Relaxed structures: CaMg3Ge8O20

In CaMg3Ge8O20, every Ca atom was replaced by Zn, Sr or Ba. Each began in the structure of CaMg3Ge8O20, and the atoms and the lattice relaxed within its symmetry.

Mg3ZnGe8O20 (Pm), unstable to distortion according to a learned potential, relaxed in PBEsol (VASP):
{"group": "Pm", "cell": {"a": 7.373, "b": 5.632, "c": 7.808, "beta": 90.15}, "sites": [["Ge", "1b", 0.1178, 0.5, 0.6515], ["Ge", "1b", 0.3825, 0.5, 0.1522], ["Ge", "1b", 0.6184, 0.5, 0.8487], ["Ge", "1b", 0.8812, 0.5, 0.3506], ["Ge", "2c", 0.0016, 0.2441, 0.9993], ["Ge", "2c", 0.498, 0.2443, 0.4993], ["Mg", "1a", 0.1612, 0, 0.3514], ["Mg", "1a", 0.3387, 0, 0.8548], ["Mg", "1a", 0.8368, 0, 0.6468], ["O", "1a", 0.1534, 0, 0.0796], ["O", "1a", 0.3479, 0, 0.5809], ["O", "1a", 0.65, 0, 0.4172], ["O", "1a", 0.8502, 0, 0.9175], ["O", "1b", 0.1427, 0.5, 0.0953], ["O", "1b", 0.3583, 0.5, 0.5984], ["O", "1b", 0.6398, 0.5, 0.4001], ["O", "1b", 0.8587, 0.5, 0.9029], ["O", "2c", 0.1389, 0.2547, 0.8032], ["O", "2c", 0.3575, 0.2569, 0.3051], ["O", "2c", 0.5007, 0.2813, 0.0009], ["O", "2c", 0.6377, 0.255, 0.6955], ["O", "2c", 0.8662, 0.2542, 0.1973], ["O", "2c", 0.9981, 0.2812, 0.5016], ["Zn", "1a", 0.6651, 0, 0.1479]]}

SrMg3Ge8O20 (Pm), relaxed in PBEsol (VASP):
{"group": "Pm", "cell": {"a": 7.35, "b": 5.684, "c": 8.043, "beta": 90.24}, "sites": [["Ge", "1b", 0.116, 0.5, 0.6506], ["Ge", "1b", 0.3802, 0.5, 0.1436], ["Ge", "1b", 0.6097, 0.5, 0.8461], ["Ge", "1b", 0.8937, 0.5, 0.3551], ["Ge", "2c", 0.0021, 0.2449, 0.0006], ["Ge", "2c", 0.5025, 0.2454, 0.5039], ["Mg", "1a", 0.1499, 0, 0.3408], ["Mg", "1a", 0.3221, 0, 0.8388], ["Mg", "1a", 0.8399, 0, 0.6575], ["O", "1a", 0.1613, 0, 0.0682], ["O", "1a", 0.3454, 0, 0.5732], ["O", "1a", 0.6609, 0, 0.4472], ["O", "1a", 0.8534, 0, 0.9215], ["O", "1b", 0.1474, 0.5, 0.0821], ["O", "1b", 0.3568, 0.5, 0.5906], ["O", "1b", 0.6503, 0.5, 0.4072], ["O", "1b", 0.8451, 0.5, 0.9255], ["O", "2c", 0.0035, 0.2829, 0.5048], ["O", "2c", 0.1253, 0.2569, 0.7992], ["O", "2c", 0.3743, 0.2554, 0.2988], ["O", "2c", 0.4795, 0.2898, 0.9826], ["O", "2c", 0.6365, 0.2587, 0.6993], ["O", "2c", 0.8966, 0.2519, 0.2099], ["Sr", "1a", 0.6273, 0, 0.1541]]}

BaMg3Ge8O20 (Pm), relaxed in PBEsol (VASP):
{"group": "Pm", "cell": {"a": 7.405, "b": 5.707, "c": 8.115, "beta": 90.62}, "sites": [["Ba", "1a", 0.6296, 0, 0.1537], ["Ge", "1b", 0.1146, 0.5, 0.651], ["Ge", "1b", 0.378, 0.5, 0.1432], ["Ge", "1b", 0.6069, 0.5, 0.8459], ["Ge", "1b", 0.8966, 0.5, 0.3588], ["Ge", "2c", 0.007, 0.2458, 0.999], ["Ge", "2c", 0.4992, 0.246, 0.5053], ["Mg", "1a", 0.1406, 0, 0.3321], ["Mg", "1a", 0.3176, 0, 0.8355], ["Mg", "1a", 0.839, 0, 0.6582], ["O", "1a", 0.1659, 0, 0.0627], ["O", "1a", 0.345, 0, 0.5736], ["O", "1a", 0.6582, 0, 0.4552], ["O", "1a", 0.8612, 0, 0.9183], ["O", "1b", 0.151, 0.5, 0.0726], ["O", "1b", 0.3552, 0.5, 0.5909], ["O", "1b", 0.6509, 0.5, 0.4022], ["O", "1b", 0.8406, 0.5, 0.9347], ["O", "2c", 0.1235, 0.258, 0.7977], ["O", "2c", 0.3684, 0.2595, 0.3011], ["O", "2c", 0.4726, 0.2932, 0.9778], ["O", "2c", 0.6351, 0.2613, 0.6994], ["O", "2c", 0.9196, 0.2508, 0.2153], ["O", "2c", 0.9989, 0.2837, 0.51]]}
